Relaxed structures: Li2SiO3

One point defect at a time was put into Li2SiO3: O vacancy (4-fold site); Si vacancy; H interstitial. The perfect cell has 36 atoms. Its lattice was held, and the atoms relaxed.

A neutral Si vacancy in Li2SiO3 (Cmc21), 36-atom cell, spin-polarized, relaxed in PBEsol (VASP):
35
Lattice="-5.3825 0 4.6659 2.6912 -4.6957 4.6659 2.6912 4.6957 4.6659" pbc="T T T"
O -0.556 0 1.686
Si 1.024 0 2.416
O 0.854 0 4.009
O -1.874 -0.62 4.246
O -1.874 0.62 4.246
O 1.073 -3.311 4.386
O 1.073 3.311 4.386
Li 1.81 -1.467 4.728
Li 1.81 1.467 4.728
O -3.661 -1.369 6.532
O -3.661 1.369 6.532
O -1.006 -3.321 6.573
Li 0.88 -3.045 6.565
Li 0.88 3.045 6.565
O -1.006 3.321 6.573
O -0.714 0 6.656
O 1.675 -1.37 6.79
O 1.675 1.37 6.79
Li 3.577 -1.647 7.021
Li -1.79 -1.518 7.038
Li -1.79 1.518 7.038
Li 3.577 1.647 7.021
Si 0.831 0 7.075
O 0.696 0 8.825
O -1.669 -1.382 9.018
O -1.669 1.382 9.018
Li 1.9 -1.487 9.26
Si -0.919 0 9.338
Li 1.9 1.487 9.26
Li -1.095 -3.078 9.368
Si 4.525 0 9.369
Li -1.095 3.078 9.368
O -0.65 0 11.034
Si 0.924 0 11.609
O 0.654 0 13.29

A neutral H interstitial in Li2SiO3 (Cmc21), 36-atom cell, relaxed in PBEsol (VASP):
37
Lattice="-5.3825 0 4.6659 2.6912 -4.6957 4.6659 2.6912 4.6957 4.6659" pbc="T T T"
O -0.652 -0.024 1.756
Si 0.932 -0.024 2.377
H 1.433 -2.966 3.514
O 0.639 -0.052 4.05
O -1.667 -1.394 4.308
O -1.666 1.354 4.348
O 0.98 3.314 4.328
O 1.041 -3.287 4.445
Li 1.742 1.582 4.583
Si -0.932 -0.028 4.716
Li 1.906 -1.503 4.825
Li 3.458 1.675 6.344
O -0.643 -0.037 6.383
O -1.012 -3.357 6.638
O -3.712 -1.367 6.561
O 1.626 1.376 6.562
O 1.683 -1.368 6.679
O -3.724 1.374 6.716
O -1.04 3.303 6.729
Li -1.873 -1.684 7.028
Si 0.928 0.006 7.022
Li 0.83 -3.056 7.105
Li 3.533 -1.619 7.073
Li -1.854 1.605 7.067
Li 0.835 3.054 7.059
O 0.64 0.035 8.687
O -1.665 -1.397 8.933
O -1.697 1.345 9.053
Si -0.913 -0.043 9.344
Li -0.831 3.105 9.258
Li -0.848 -3.081 9.422
Li 1.823 -1.642 9.44
Si 4.459 -0.069 9.438
Li 1.782 1.621 9.401
O -0.639 -0.077 11.007
Si 0.899 -0.003 11.718
O 0.602 0.001 13.4
